Crystal record: ZrAg3 (P63/mmc)

ZrAg3 was derived from ZrCu3 (P63/mmc) by replacing Cu by Ag.

r2SCAN: meta-GGA DFT (our DFT code), gave the structure
HSE06: hybrid DFT (our DFT code), relaxed for itself
PBEsol: plane-wave DFT (our DFT code), relaxed for itself
PET-MAD-S 1.6: machine-learned potential, relaxed for itself

Computing times, on virtual CPUs of a shared AMD EPYC server
Method | k-points | One run
r2SCAN (our DFT code) | 8×8×9 | 67 s on 1 CPU
r2SCAN (VASP) | 8×8×9 | not given
PBEsol (our DFT code) | 8×8×9 | 45 s on 1 CPU
r2SCAN-L (VASP) | 8×8×9 | not given
r2SCAN+SOC (our DFT code) | 8×8×9 | 2.1 min on 4 CPUs
HSE06 (our DFT code) | 7×7×7 | 56 s on 8 CPUs
PET-MAD-S 1.6 | n/a | under 1 s on 1 CPU
One run is the wall time to compute the 8-atom cell from scratch, at fixed geometry with those k-points, plus any analysis of its bands, orbitals and charges, which differs between methods.

A machine-learned potential finds that this structure, once disturbed, distorts and gains at least 10 meV per atom. HSE06 tends to make a metal's bands too wide and its moments too large, so a GGA is often nearer to measurement. The density of states is a broadened average over interpolated bands, and can be 20% or more from the value at the Fermi level itself.

Hexagonal, P63/mmc (No. 194), with a = 6.038 Å, c = 4.717 Å
Ag 6h (0.3288, 0.1644, 1/4)
Zr 2c (1/3, 2/3, 1/4)

At 0 K, PBEsol finds no imaginary vibration at the zone centre, though HSE06 finds it unstable against strain. In r2SCAN it is unstable against its elements.

Property | Method and value
Formation energy (eV/atom) | r2SCAN gives 0.051, HSE06 gives 0.086, PBEsol gives −0.001, PET-MAD-S 1.6 gives 0.034
Volume per atom (Å³) | r2SCAN gives 18.62, HSE06 gives 18.86, PBEsol gives 18.03, PET-MAD-S 1.6 gives 18.70
Bulk modulus (GPa) | PBEsol gives 122
Density of states at E_F (states/eV per atom) | r2SCAN gives 0.79, HSE06 gives 0.62, PBEsol gives 0.84
Shear modulus (GPa) | PBEsol gives 18
Highest phonon at Γ (cm⁻¹) | HSE06 gives 172, PBEsol gives 184, PET-MAD-S 1.6 gives 177

It has no band gap in r2SCAN. It has none in HSE06 either.